Relaxed structures: In4AlPSb4

In In4AlPSb4, every Sb atom was replaced by As or Bi. Each began in the structure of In4AlPSb4, and the atoms and the lattice relaxed within its symmetry.

In4AlPSb4 (Imm2), relaxed in r2SCAN (VASP):
{"group": "Imm2", "cell": {"a": 4.461, "b": 22.577, "c": 6.309}, "sites": [["Al", "2a", 0, 0, 0.0345], ["In", "4d", 0, 0.1985, 0.9897], ["In", "4d", 0, 0.4122, 0.9888], ["P", "2b", 0, 0.5, 0.7241], ["Sb", "4d", 0, 0.0908, 0.7608], ["Sb", "4d", 0, 0.3046, 0.7564]]}

In4AlPSb4 (Imm2), relaxed in PBEsol (VASP):
{"group": "Imm2", "cell": {"a": 4.445, "b": 22.454, "c": 6.274}, "sites": [["Al", "2a", 0, 0, 0.9637], ["In", "4d", 0, 0.1986, 0.0109], ["In", "4d", 0, 0.4124, 0.011], ["P", "2b", 0, 0.5, 0.2762], ["Sb", "4d", 0, 0.0908, 0.2394], ["Sb", "4d", 0, 0.3049, 0.2439]]}

In4AlPAs4 (Imm2), relaxed in PBEsol (VASP):
{"group": "Imm2", "cell": {"a": 4.207, "b": 21.133, "c": 5.951}, "sites": [["Al", "2a", 0, 0, 0.9893], ["As", "4d", 0, 0.0925, 0.2406], ["As", "4d", 0, 0.3018, 0.2426], ["In", "4d", 0, 0.1976, 0.0029], ["In", "4d", 0, 0.4066, 0.0043], ["P", "2b", 0, 0.5, 0.2798]]}

In4AlPBi4 (Imm2), relaxed in PBEsol (VASP):
{"group": "Imm2", "cell": {"a": 4.527, "b": 23.083, "c": 6.429}, "sites": [["Al", "2a", 0, 0, 0.9539], ["Bi", "4d", 0, 0.09, 0.2368], ["Bi", "4d", 0, 0.3072, 0.2424], ["In", "4d", 0, 0.1996, 0.0161], ["In", "4d", 0, 0.4162, 0.0134], ["P", "2b", 0, 0.5, 0.2785]]}

In4AlPBi4 (Imm2), held on the lattice of In4AlPSb4, relaxed in r2SCAN (VASP):
{"group": "Imm2", "cell": {"a": 4.461, "b": 22.577, "c": 6.309}, "sites": [["Al", "2a", 0, 0, 0.0467], ["Bi", "4d", 0, 0.0899, 0.7641], ["Bi", "4d", 0, 0.3077, 0.7565], ["In", "4d", 0, 0.2002, 0.9836], ["In", "4d", 0, 0.4163, 0.9883], ["P", "2b", 0, 0.5, 0.7184]]}

In4AlPBi4 (Imm2), held on the lattice of In4AlPSb4, relaxed in PBEsol (VASP):
{"group": "Imm2", "cell": {"a": 4.445, "b": 22.454, "c": 6.274}, "sites": [["Al", "2a", 0, 0, 0.0519], ["Bi", "4d", 0, 0.0899, 0.7658], ["Bi", "4d", 0, 0.3092, 0.7547], ["In", "4d", 0, 0.2013, 0.9801], ["In", "4d", 0, 0.4175, 0.9903], ["P", "2b", 0, 0.5, 0.7163]]}
